Relaxed structures: CdHg3Te4

In CdHg3Te4, one Hg atom in 12 (site 2 of 2) was replaced by Al or Ga. All runs used one cell of 32 atoms, in which the atoms and the lattice relaxed.

CdHg3Te4 (P-4m2), relaxed in SOGGA11 (VASP):
{"group": "P-4m2", "cell": {"a": 4.79, "c": 13.525}, "sites": [["Cd", "1a", 0, 0, 0], ["Hg", "1d", 0, 0, 0.5], ["Hg", "2f", 0.5, 0.5, 0.2501], ["Te", "2g", 0, 0.5, 0.375], ["Te", "2g", 0, 0.5, 0.8753]]}

CdHg3Te4 (P-4m2), relaxed in HSE06 (our DFT code):
{"group": "P-4m2", "cell": {"a": 4.642, "c": 13.097}, "sites": [["Cd", "1a", 0, 0, 0], ["Hg", "1d", 0, 0, 0.5], ["Hg", "2f", 0.5, 0.5, 0.2502], ["Te", "2g", 0, 0.5, 0.375], ["Te", "2g", 0, 0.5, 0.8751]]}

CdHg3Te4 (P-4m2), relaxed in LDA (CP2K):
{"group": "P-4m2", "cell": {"a": 4.582, "c": 12.897}, "sites": [["Cd", "1a", 0, 0, 0], ["Hg", "1d", 0, 0, 0.5], ["Hg", "2f", 0.5, 0.5, 0.2496], ["Te", "2g", 0, 0.5, 0.3748], ["Te", "2g", 0, 0.5, 0.8757]]}

Al substituting for Hg (site 2 of 2) in CdHg3Te4 (P-4m2), 1 in 12, relaxed in r2SCAN (our DFT code):
{"group": "I-4m2", "cell": {"a": 9.306, "c": 26.177}, "sites": [["Al", "2a", 0, 0, 0], ["Cd", "2c", 0, 0.5, 0.25], ["Cd", "2d", 0, 0.5, 0.75], ["Cd", "4e", 0, 0, 0.2563], ["Hg", "2b", 0, 0, 0.5], ["Hg", "4f", 0, 0.5, 0.0059], ["Hg", "16j", 0.2424, 0.2477, 0.1251], ["Te", "8i", 0, 0.2372, 0.9425], ["Te", "8i", 0, 0.2448, 0.1907], ["Te", "8i", 0, 0.2468, 0.4363], ["Te", "8i", 0, 0.2564, 0.6846]]}

Al substituting for Hg (site 2 of 2) in CdHg3Te4 (P-4m2), 1 in 12, relaxed in PBEsol (our DFT code):
{"group": "I-4m2", "cell": {"a": 9.211, "c": 25.911}, "sites": [["Al", "2a", 0, 0, 0], ["Cd", "2c", 0, 0.5, 0.25], ["Cd", "2d", 0, 0.5, 0.75], ["Cd", "4e", 0, 0, 0.2558], ["Hg", "2b", 0, 0, 0.5], ["Hg", "4f", 0, 0.5, 0.005], ["Hg", "16j", 0.243, 0.248, 0.1251], ["Te", "8i", 0, 0.239, 0.942], ["Te", "8i", 0, 0.2452, 0.1906], ["Te", "8i", 0, 0.247, 0.4364], ["Te", "8i", 0, 0.2559, 0.6848]]}

Al substituting for Hg (site 2 of 2) in CdHg3Te4 (P-4m2), 1 in 12, relaxed in SOGGA11 (VASP):
{"group": "I-4m2", "cell": {"a": 9.599, "c": 27.047}, "sites": [["Al", "2a", 0, 0, 0], ["Cd", "2c", 0, 0.5, 0.25], ["Cd", "2d", 0, 0.5, 0.75], ["Cd", "4e", 0, 0, 0.2543], ["Hg", "2b", 0, 0, 0.5], ["Hg", "4f", 0, 0.5, 0.0058], ["Hg", "16j", 0.2442, 0.2496, 0.1251], ["Te", "8i", 0, 0.2323, 0.9429], ["Te", "8i", 0, 0.2463, 0.1896], ["Te", "8i", 0, 0.247, 0.4367], ["Te", "8i", 0, 0.2548, 0.6852]]}

Al substituting for Hg (site 2 of 2) in CdHg3Te4 (P-4m2), 1 in 12, relaxed in HSE06 (our DFT code):
{"group": "I-4m2", "cell": {"a": 9.291, "c": 26.201}, "sites": [["Al", "2a", 0, 0, 0], ["Cd", "2c", 0, 0.5, 0.25], ["Cd", "2d", 0, 0.5, 0.75], ["Cd", "4e", 0, 0, 0.2551], ["Hg", "2b", 0, 0, 0.5], ["Hg", "4f", 0, 0.5, 0.0036], ["Hg", "16j", 0.2439, 0.2495, 0.125], ["Te", "8i", 0, 0.2363, 0.9418], ["Te", "8i", 0, 0.2458, 0.1898], ["Te", "8i", 0, 0.2483, 0.437], ["Te", "8i", 0, 0.2554, 0.6848]]}

Al substituting for Hg (site 2 of 2) in CdHg3Te4 (P-4m2), 1 in 12, relaxed in LDA (CP2K):
{"group": "I-4m2", "cell": {"a": 9.159, "c": 25.74}, "sites": [["Al", "2a", 0, 0, 0], ["Cd", "2c", 0, 0.5, 0.25], ["Cd", "2d", 0, 0.5, 0.75], ["Cd", "4e", 0, 0, 0.2552], ["Hg", "2b", 0, 0, 0.5], ["Hg", "4f", 0, 0.5, 0.0028], ["Hg", "16j", 0.244, 0.2484, 0.125], ["Te", "8i", 0, 0.2381, 0.9416], ["Te", "8i", 0, 0.2457, 0.1901], ["Te", "8i", 0, 0.2484, 0.4368], ["Te", "8i", 0, 0.2554, 0.6852]]}

Ga substituting for Hg (site 2 of 2) in CdHg3Te4 (P-4m2), 1 in 12, relaxed in r2SCAN (our DFT code):
{"group": "I-4m2", "cell": {"a": 9.304, "c": 26.173}, "sites": [["Cd", "2c", 0, 0.5, 0.25], ["Cd", "2d", 0, 0.5, 0.75], ["Cd", "4e", 0, 0, 0.253], ["Ga", "2a", 0, 0, 0], ["Hg", "2b", 0, 0, 0.5], ["Hg", "4f", 0, 0.5, 0.5002], ["Hg", "16j", 0.2465, 0.25, 0.1248], ["Te", "8i", 0, 0.2387, 0.9405], ["Te", "8i", 0, 0.2477, 0.189], ["Te", "8i", 0, 0.2503, 0.4376], ["Te", "8i", 0, 0.2533, 0.6862]]}

Ga substituting for Hg (site 2 of 2) in CdHg3Te4 (P-4m2), 1 in 12, relaxed in PBEsol (our DFT code):
{"group": "I-4m2", "cell": {"a": 9.211, "c": 25.909}, "sites": [["Cd", "2c", 0, 0.5, 0.25], ["Cd", "2d", 0, 0.5, 0.75], ["Cd", "4e", 0, 0, 0.253], ["Ga", "2a", 0, 0, 0], ["Hg", "2b", 0, 0, 0.5], ["Hg", "4f", 0, 0.5, 0.0004], ["Hg", "16j", 0.2465, 0.2496, 0.1249], ["Te", "8i", 0, 0.2403, 0.9403], ["Te", "8i", 0, 0.2476, 0.189], ["Te", "8i", 0, 0.25, 0.4375], ["Te", "8i", 0, 0.2533, 0.6863]]}

Ga substituting for Hg (site 2 of 2) in CdHg3Te4 (P-4m2), 1 in 12, relaxed in SOGGA11 (VASP):
{"group": "I-4m2", "cell": {"a": 9.586, "c": 27.042}, "sites": [["Cd", "2c", 0, 0.5, 0.25], ["Cd", "2d", 0, 0.5, 0.75], ["Cd", "4e", 0, 0, 0.2522], ["Ga", "2a", 0, 0, 0], ["Hg", "2b", 0, 0, 0.5], ["Hg", "4f", 0, 0.5, 0.0015], ["Hg", "16j", 0.247, 0.2503, 0.1248], ["Te", "8i", 0, 0.237, 0.9413], ["Te", "8i", 0, 0.2481, 0.1885], ["Te", "8i", 0, 0.2491, 0.4376], ["Te", "8i", 0, 0.2528, 0.6863]]}

Ga substituting for Hg (site 2 of 2) in CdHg3Te4 (P-4m2), 1 in 12, relaxed in HSE06 (our DFT code):
{"group": "I-4m2", "cell": {"a": 9.289, "c": 26.215}, "sites": [["Cd", "2c", 0, 0.5, 0.25], ["Cd", "2d", 0, 0.5, 0.75], ["Cd", "4e", 0, 0, 0.2527], ["Ga", "2a", 0, 0, 0], ["Hg", "2b", 0, 0, 0.5], ["Hg", "4f", 0, 0.5, 0.0008], ["Hg", "16j", 0.2466, 0.2499, 0.1248], ["Te", "8i", 0, 0.2397, 0.9406], ["Te", "8i", 0, 0.2478, 0.1886], ["Te", "8i", 0, 0.2496, 0.4375], ["Te", "8i", 0, 0.2531, 0.686]]}

Ga substituting for Hg (site 2 of 2) in CdHg3Te4 (P-4m2), 1 in 12, relaxed in LDA (CP2K):
{"group": "I-4m2", "cell": {"a": 9.163, "c": 25.742}, "sites": [["Cd", "2c", 0, 0.5, 0.25], ["Cd", "2d", 0, 0.5, 0.75], ["Cd", "4e", 0, 0, 0.2522], ["Ga", "2a", 0, 0, 0], ["Hg", "2b", 0, 0, 0.5], ["Hg", "4f", 0, 0.5, 0.0001], ["Hg", "16j", 0.2474, 0.249, 0.1248], ["Te", "8i", 0, 0.242, 0.94], ["Te", "8i", 0, 0.2482, 0.1886], ["Te", "8i", 0, 0.25, 0.4374], ["Te", "8i", 0, 0.2525, 0.6866]]}
